Relaxed structures: MgHgZnS3

In MgHgZnS3, every S atom was replaced by Se or Te. Each began in the structure of MgHgZnS3, and the atoms and the lattice relaxed within its symmetry.

MgHgZnS3 (Imm2), relaxed in PBEsol (GPAW):
{"group": "Imm2", "cell": {"a": 3.968, "b": 3.98, "c": 16.96}, "sites": [["Hg", "2a", 0, 0, 0.6633], ["Mg", "2a", 0, 0, 0.339], ["S", "2b", 0, 0.5, 0.2567], ["S", "2b", 0, 0.5, 0.5707], ["S", "2b", 0, 0.5, 0.9232], ["Zn", "2a", 0, 0, 0.997]]}

MgHgZnS3 (Imm2), relaxed in LDA (SIESTA):
{"group": "Imm2", "cell": {"a": 3.955, "b": 3.966, "c": 16.781}, "sites": [["Hg", "2b", 0, 0.5, 0.6635], ["Mg", "2b", 0, 0.5, 0.3386], ["S", "2a", 0, 0, 0.2562], ["S", "2a", 0, 0, 0.5714], ["S", "2a", 0, 0, 0.923], ["Zn", "2b", 0, 0.5, 0.9974]]}

MgHgZnSe3 (Imm2), relaxed in PBEsol (GPAW):
{"group": "Imm2", "cell": {"a": 4.161, "b": 4.176, "c": 17.774}, "sites": [["Hg", "2b", 0, 0.5, 0.6632], ["Mg", "2b", 0, 0.5, 0.3384], ["Se", "2a", 0, 0, 0.2555], ["Se", "2a", 0, 0, 0.572], ["Se", "2a", 0, 0, 0.9233], ["Zn", "2b", 0, 0.5, 0.9977]]}

MgHgZnSe3 (Imm2), relaxed in r2SCAN (VASP):
{"group": "Imm2", "cell": {"a": 4.177, "b": 4.193, "c": 17.859}, "sites": [["Hg", "2a", 0, 0, 0.6636], ["Mg", "2a", 0, 0, 0.3384], ["Se", "2b", 0, 0.5, 0.2567], ["Se", "2b", 0, 0.5, 0.5718], ["Se", "2b", 0, 0.5, 0.9222], ["Zn", "2a", 0, 0, 0.9971]]}

MgHgZnSe3 (Imm2), relaxed in LDA (SIESTA):
{"group": "Imm2", "cell": {"a": 4.163, "b": 4.174, "c": 17.513}, "sites": [["Hg", "2b", 0, 0.5, 0.6637], ["Mg", "2b", 0, 0.5, 0.3381], ["Se", "2a", 0, 0, 0.2553], ["Se", "2a", 0, 0, 0.5726], ["Se", "2a", 0, 0, 0.9227], ["Zn", "2b", 0, 0.5, 0.9976]]}

MgHgZnTe3 (Imm2), relaxed in HSE06 (VASP):
{"group": "Imm2", "cell": {"a": 4.507, "b": 4.519, "c": 19.214}, "sites": [["Hg", "2b", 0, 0.5, 0.6635], ["Mg", "2b", 0, 0.5, 0.3369], ["Te", "2a", 0, 0, 0.2526], ["Te", "2a", 0, 0, 0.5753], ["Te", "2a", 0, 0, 0.9227], ["Zn", "2b", 0, 0.5, 0.9991]]}

MgHgZnTe3 (Imm2), relaxed in LDA (SIESTA):
{"group": "Imm2", "cell": {"a": 4.457, "b": 4.475, "c": 18.883}, "sites": [["Hg", "2b", 0, 0.5, 0.6632], ["Mg", "2b", 0, 0.5, 0.3372], ["Te", "2a", 0, 0, 0.2518], ["Te", "2a", 0, 0, 0.5751], ["Te", "2a", 0, 0, 0.9239], ["Zn", "2b", 0, 0.5, 0.9988]]}

MgHgZnSe3 (Imm2), held on the lattice of MgHgZnS3, relaxed in HSE06 (VASP):
{"group": "Imm2", "cell": {"a": 4.0, "b": 4.006, "c": 17.036}, "sites": [["Hg", "2a", 0, 0, 0.6643], ["Mg", "2a", 0, 0, 0.3385], ["Se", "2b", 0, 0.5, 0.2574], ["Se", "2b", 0, 0.5, 0.5719], ["Se", "2b", 0, 0.5, 0.9212], ["Zn", "2a", 0, 0, 0.9968]]}

MgHgZnSe3 (Imm2), held on the lattice of MgHgZnS3, relaxed in PBEsol (GPAW):
{"group": "Imm2", "cell": {"a": 3.968, "b": 3.98, "c": 16.96}, "sites": [["Hg", "2a", 0, 0, 0.6637], ["Mg", "2a", 0, 0, 0.3388], ["Se", "2b", 0, 0.5, 0.2572], ["Se", "2b", 0, 0.5, 0.5711], ["Se", "2b", 0, 0.5, 0.9225], ["Zn", "2a", 0, 0, 0.9968]]}

MgHgZnSe3 (Imm2), held on the lattice of MgHgZnS3, relaxed in r2SCAN (VASP):
{"group": "Imm2", "cell": {"a": 3.985, "b": 3.994, "c": 17.046}, "sites": [["Hg", "2a", 0, 0, 0.664], ["Mg", "2a", 0, 0, 0.3388], ["Se", "2b", 0, 0.5, 0.2579], ["Se", "2b", 0, 0.5, 0.571], ["Se", "2b", 0, 0.5, 0.9217], ["Zn", "2a", 0, 0, 0.9966]]}

MgHgZnSe3 (Imm2), held on the lattice of MgHgZnS3, relaxed in LDA (SIESTA):
{"group": "Imm2", "cell": {"a": 3.955, "b": 3.965, "c": 16.783}, "sites": [["Hg", "2b", 0, 0.5, 0.6643], ["Mg", "2b", 0, 0.5, 0.3385], ["Se", "2a", 0, 0, 0.2577], ["Se", "2a", 0, 0, 0.5714], ["Se", "2a", 0, 0, 0.9216], ["Zn", "2b", 0, 0.5, 0.9966]]}
